Orthorhombic Sr6SnGeO2 from first principles

Sr6SnGeO2 was modelled from Sr6SiGeO2 (Imm2; itself made from Ca3GeO by substitution) by replacing Si by Sn.

How was it computed?
PBEsol: plane-wave DFT (VASP), gave the structure
MACE-MPA-0: machine-learned potential, relaxed for itself

Computing times, on virtual CPUs of a shared server
Method | k-points | One run
PBEsol (VASP) | 5×5×5 | 3.7 min on 2 CPUs
TPSS (VASP) | 5×5×5 | 11 min on 4 CPUs
MACE-MPA-0 | n/a | under 1 s on 1 CPU
One run is the wall time to compute the 10-atom cell from scratch, at fixed geometry with those k-points, plus any analysis of its bands, orbitals and charges, which differs between methods.

Where are the atoms?
The crystal is orthorhombic (Imm2). Its primitive cell in extended XYZ format, in Å:
10
Lattice="-3.5736 5.0494 3.5831 3.5736 -5.0494 3.5831 3.5736 5.0494 -3.5831" pbc="T T T"
O 0 2.526 3.584
O 3.574 2.523 0
Sn 0 0 7.165
Ge 0 5.049 0.023
Sr 1.818 -2.32 5.341
Sr 1.755 7.37 1.758
Sr 1.755 2.729 1.758
Sr 1.818 2.32 5.341
Sr 0 0 3.356
Sr 3.574 0 0.339

What does the calculation predict?
Property | PBEsol | MACE-MPA-0
Formation energy (eV/atom) | −1.531 | −1.516
Volume per atom (Å³) | 25.86 | 26.64
Bulk modulus (GPa) | n/a | 47

It has no band gap in PBEsol.

What is known of its stability?
At 0 K, MACE-MPA-0 finds a vibration that is very soft or unstable.